Tetragonal K2Cu2SiC3 from first principles

This crystal was derived from RbAgC2 (P4/mmm) by replacing Ag by Cu, then replacing Rb by K, then replacing 25% of the C by Si in an ordered pattern.

Method
HSE06: hybrid DFT (VASP), gave the structure
r2SCAN: meta-GGA DFT (VASP), relaxed for itself
PET-OMAD-S: machine-learned potential, relaxed for itself

Computing times, on virtual CPUs of a shared Intel Xeon server
Method | k-points | One run
HSE06 (VASP) | 3×3×3 | not given
r2SCAN (VASP) | 5×5×5 | not given
MS2 (GPAW) | 5×5×5 | 6.3 min on 2 CPUs
v2-sregTM (VASP) | 5×5×5 | not given
PBEsol0 (VASP) | 3×3×3 | not given
PET-OMAD-S | n/a | under 1 s on 1 CPU
One run is the wall time to compute the 8-atom cell from scratch, at fixed geometry with those k-points, plus any analysis of its bands, orbitals and charges, which differs between methods. Semilocal runs correct the energies, forces and stresses of HSE06 (VASP) for a coarse k-mesh, and a single run's time leaves them out.

The formation energy's elemental references include diamond-cubic C. The HSE06 k-mesh is coarse, which can put its gap about 0.05 eV off.

Structure
The crystal is tetragonal (I4mm). Its primitive cell in JSON:
{"lattice_angstrom": [[-4.4683, 4.4683, 0.0], [-4.4683, -4.4683, 0.0], [4.4683, 0.0, 5.3404]], "species": ["Si", "C", "C", "C", "K", "K", "Cu", "Cu"], "fractional": [[0.0817, 0.5817, 0.1634], [0.5785, 0.0785, 0.157], [0.4622, 0.9622, 0.9244], [0.9267, 0.4267, 0.8534], [0.9547, 0.9547, 0.9094], [0.4547, 0.4547, 0.9094], [0.2882, 0.7882, 0.5763], [0.7533, 0.2533, 0.5066]]}

Properties
Property | HSE06 | r2SCAN | PET-OMAD-S
Band gap (eV) | 1.93 | 1.04 | n/a
Formation energy (eV/atom) | 0.476 | 0.420 | 0.577
Volume per atom (Å³) | 26.66 | 25.63 | 24.99
Harmonic-mean electron mass (m_e) | 0.507 | 0.446 | n/a

In HSE06 the gap is indirect. The hybrid PBEsol0 in the program VASP disagrees on the band gap, giving 2.52 eV.

Stability
At 0 K, PBEsol in the program GPAW finds no imaginary vibration at the zone centre, though PET-OMAD-S finds almost no stiffness against one strain. In HSE06 it is unstable against its elements.